Relaxed structures: Mg2GdAg

In Mg2GdAg, every Ag atom was replaced by Li or Au. Each began in the structure of Mg2GdAg, and the atoms and the lattice relaxed within its symmetry.

Mg2GdAg (I4/mmm), spin-polarized, relaxed in PBEsol (VASP):
{"group": "I4/mmm", "cell": {"a": 4.933, "c": 7.019}, "sites": [["Ag", "2b", 0, 0, 0.5], ["Gd", "2a", 0, 0, 0], ["Mg", "4d", 0, 0.5, 0.25]]}

Mg2GdAg (I4/mmm), spin-polarized, relaxed in PBEsol+U (our DFT code):
{"group": "I4/mmm", "cell": {"a": 4.932, "c": 7.033}, "sites": [["Ag", "2b", 0, 0, 0.5], ["Gd", "2a", 0, 0, 0], ["Mg", "4d", 0, 0.5, 0.25]]}

Mg2GdAg (I4/mmm), spin-polarized, relaxed in r2SCAN (our DFT code):
{"group": "I4/mmm", "cell": {"a": 4.963, "c": 7.146}, "sites": [["Ag", "2b", 0, 0, 0.5], ["Gd", "2a", 0, 0, 0], ["Mg", "4d", 0, 0.5, 0.25]]}

Mg2GdAg (I4/mmm), spin-polarized, relaxed in HSEsol (our DFT code):
{"group": "I4/mmm", "cell": {"a": 4.957, "c": 7.039}, "sites": [["Ag", "2b", 0, 0, 0.5], ["Gd", "2a", 0, 0, 0], ["Mg", "4d", 0, 0.5, 0.25]]}

Mg2GdAg (I4/mmm), spin-polarized, relaxed in HSE06 (our DFT code):
{"group": "I4/mmm", "cell": {"a": 5.013, "c": 7.138}, "sites": [["Ag", "2b", 0, 0, 0.5], ["Gd", "2a", 0, 0, 0], ["Mg", "4d", 0, 0.5, 0.25]]}

Mg2GdLi (I4/mmm), spin-polarized, relaxed in PBEsol+U (our DFT code):
{"group": "I4/mmm", "cell": {"a": 5.161, "c": 7.202}, "sites": [["Gd", "2a", 0, 0, 0], ["Li", "2b", 0, 0, 0.5], ["Mg", "4d", 0, 0.5, 0.25]]}

Mg2GdLi (I4/mmm), spin-polarized, relaxed in r2SCAN (our DFT code):
{"group": "I4/mmm", "cell": {"a": 5.28, "c": 7.129}, "sites": [["Gd", "2a", 0, 0, 0], ["Li", "2b", 0, 0, 0.5], ["Mg", "4d", 0, 0.5, 0.25]]}

Mg2GdLi (I4/mmm), spin-polarized, relaxed in HSEsol (our DFT code):
{"group": "I4/mmm", "cell": {"a": 5.215, "c": 7.155}, "sites": [["Gd", "2a", 0, 0, 0], ["Li", "2b", 0, 0, 0.5], ["Mg", "4d", 0, 0.5, 0.25]]}

Mg2GdLi (I4/mmm), spin-polarized, relaxed in HSE06 (our DFT code):
{"group": "I4/mmm", "cell": {"a": 5.267, "c": 7.193}, "sites": [["Gd", "2a", 0, 0, 0], ["Li", "2b", 0, 0, 0.5], ["Mg", "4d", 0, 0.5, 0.25]]}

Mg2GdAu (I4/mmm), spin-polarized, unstable to distortion according to a learned potential, relaxed in HSEsol (our DFT code):
{"group": "I4/mmm", "cell": {"a": 4.869, "c": 6.879}, "sites": [["Au", "2b", 0, 0, 0.5], ["Gd", "2a", 0, 0, 0], ["Mg", "4d", 0, 0.5, 0.25]]}

Mg2GdAu (I4/mmm), spin-polarized, unstable to distortion according to a learned potential, relaxed in HSE06 (our DFT code):
{"group": "I4/mmm", "cell": {"a": 4.915, "c": 6.96}, "sites": [["Au", "2b", 0, 0, 0.5], ["Gd", "2a", 0, 0, 0], ["Mg", "4d", 0, 0.5, 0.25]]}

Mg2GdLi (I4/mmm), held on the lattice of Mg2GdAg, spin-polarized, relaxed in PBEsol (VASP):
{"group": "I4/mmm", "cell": {"a": 4.934, "c": 7.02}, "sites": [["Gd", "2a", 0, 0, 0], ["Li", "2b", 0, 0, 0.5], ["Mg", "4d", 0, 0.5, 0.25]]}

Mg2GdLi (I4/mmm), held on the lattice of Mg2GdAg, spin-polarized, relaxed in PBEsol+U (our DFT code):
{"group": "I4/mmm", "cell": {"a": 4.932, "c": 7.033}, "sites": [["Gd", "2a", 0, 0, 0], ["Li", "2b", 0, 0, 0.5], ["Mg", "4d", 0, 0.5, 0.25]]}

Mg2GdLi (I4/mmm), held on the lattice of Mg2GdAg, spin-polarized, relaxed in r2SCAN (our DFT code):
{"group": "I4/mmm", "cell": {"a": 4.962, "c": 7.147}, "sites": [["Gd", "2a", 0, 0, 0], ["Li", "2b", 0, 0, 0.5], ["Mg", "4d", 0, 0.5, 0.25]]}

Mg2GdLi (I4/mmm), held on the lattice of Mg2GdAg, spin-polarized, relaxed in HSEsol (our DFT code):
{"group": "I4/mmm", "cell": {"a": 4.957, "c": 7.041}, "sites": [["Gd", "2a", 0, 0, 0], ["Li", "2b", 0, 0, 0.5], ["Mg", "4d", 0, 0.5, 0.25]]}

Mg2GdLi (I4/mmm), held on the lattice of Mg2GdAg, spin-polarized, relaxed in HSE06 (our DFT code):
{"group": "I4/mmm", "cell": {"a": 5.014, "c": 7.138}, "sites": [["Gd", "2a", 0, 0, 0], ["Li", "2b", 0, 0, 0.5], ["Mg", "4d", 0, 0.5, 0.25]]}
